Computed properties of Hf2Ti2VN5 (R3m)

Hf2Ti2VN5 was derived from Hf2Ti2NbN5 (R3m; itself made from TiN by substitution) by replacing Nb by V.

The geometry is from PBE (VASP, 520 eV cutoff) under symmetry constraints. Values from the machine-learned potential SevenNet-0 follow a separate relaxation.

Computing times, on virtual CPUs of a shared server
Method | k-points | One run
PBE (VASP) | 11×11×11 | 3.2 min on 4 CPUs
TPSS (VASP) | 11×11×11 | 4.3 min on 12 CPUs
SevenNet-0 | n/a | under 1 s on 1 CPU
One run is the wall time to compute the 10-atom cell from scratch, at fixed geometry with those k-points, plus any analysis of its bands, orbitals and charges, which differs between methods.

The density of states is a broadened average over interpolated bands, and can be 20% or more from the value at the Fermi level itself.

Method | Formation energy (eV/atom) | Volume per atom (Å³) | Bulk modulus (GPa) | Density of states at E_F (states/eV per atom)
PBE | −1.558 | 10.29 | n/a | 0.46
SevenNet-0 | −1.588 | 10.37 | 257 | n/a

It has no band gap in PBE, and the states at the Fermi level are mainly V d and Ti d. Local-orbital LDA in the program SIESTA disagrees on the formation energy, giving −2.227 eV/atom.

At 0 K, SevenNet-0 finds it unstable, with imaginary vibration in a supercell of 40 atoms (down to 126i cm⁻¹).

Trigonal, R3m (No. 160, hexagonal axes), with a = 3.087 Å, c = 37.394 Å
N 3a (0, 0, 0.2950), 3a (0, 0, 0.8995), 3a (0, 0, 0.5025), 3a (0, 0, 0.1041), 3a (0, 0, 0.6989)
Ti 3a (0, 0, 0.2017), 3a (0, 0, 0.8033)
V 3a (0, 0, 0.5968)
Hf 3a (0, 0, 0.9959), 3a (0, 0, 0.4023)